Relaxed structures: CuZr2

In CuZr2, a fraction x of the Zr atoms was replaced by Hf. Every composition used one cell of 6 atoms with 4 of these sites, and the atoms and the lattice relaxed.

CuHf2 (C2/m), relaxed in PBEsol:
{"group": "C2/m", "cell": {"a": 10.429, "b": 3.181, "c": 7.958, "beta": 123.96}, "sites": [["Cu", "4i", 0.1344, 0.5, 0.1498], ["Hf", "4i", 0.0747, 0, 0.8356], ["Hf", "4i", 0.1585, 0.5, 0.5591]]}
